Relaxed structures: Fe2NiNO

Films of Fe2NiNO with (110) faces were cut to different thicknesses. Each has the bulk's composition, and bare surfaces. Indices refer to the conventional cell of the ordered crystal (I4mm). The in-plane lattice was held at the bulk's, and all atoms relaxed.

The (110) surface of Fe2NiNO (I4mm), 4.0 Å film, spin-polarized, relaxed in PBE (VASP):
10
Lattice="3.9512 0 0 -1.9756 6.554 0 0 0 14.9757" pbc="T T F"
N 2.47 1.998 6.361
O 0.494 4.843 6.394
Ni 2.47 0.162 6.607
Fe 0.494 2.019 6.743
Fe 2.47 4.085 6.651
Fe 2.47 2.019 8.233
Fe 0.494 4.085 8.324
Ni 0.494 0.162 8.369
N 0.494 1.998 8.615
O 2.47 4.843 8.581

The (110) surface of Fe2NiNO (I4mm), 5.9 Å film, spin-polarized, relaxed in PBE (VASP):
15
Lattice="3.9512 0 0 -1.9756 6.554 0 0 0 16.9513" pbc="T T F"
N 2.47 1.985 6.389
O 0.494 4.777 6.504
Ni 2.47 0.128 6.602
Fe 0.494 1.881 6.606
Fe 2.47 3.968 6.602
Ni 0.494 0.152 8.476
N 0.494 1.967 8.476
Fe 2.47 2.05 8.476
Fe 0.494 4.846 8.476
O 2.47 4.832 8.476
Ni 2.47 0.128 10.349
Fe 0.494 1.881 10.345
Fe 2.47 3.968 10.349
O 0.494 4.777 10.448
N 2.47 1.985 10.562

The (110) surface of Fe2NiNO (I4mm), 7.9 Å film, spin-polarized, relaxed in PBE (VASP):
20
Lattice="3.9512 0 0 -1.9756 6.554 0 0 0 18.927" pbc="T T F"
N 2.47 2.016 6.345
O 0.494 4.82 6.39
Ni 2.47 0.141 6.566
Fe 0.494 1.884 6.621
Fe 2.47 4.042 6.578
Fe 2.47 1.93 8.362
Fe 0.494 4.207 8.368
Ni 0.494 0.198 8.53
O 2.47 4.871 8.495
N 0.494 2.107 8.576
Ni 2.47 0.198 10.397
N 2.47 2.107 10.351
O 0.494 4.871 10.432
Fe 0.494 1.93 10.565
Fe 2.47 4.207 10.559
Fe 2.47 1.884 12.306
Fe 0.494 4.042 12.349
Ni 0.494 0.141 12.361
O 2.47 4.82 12.537
N 0.494 2.016 12.582
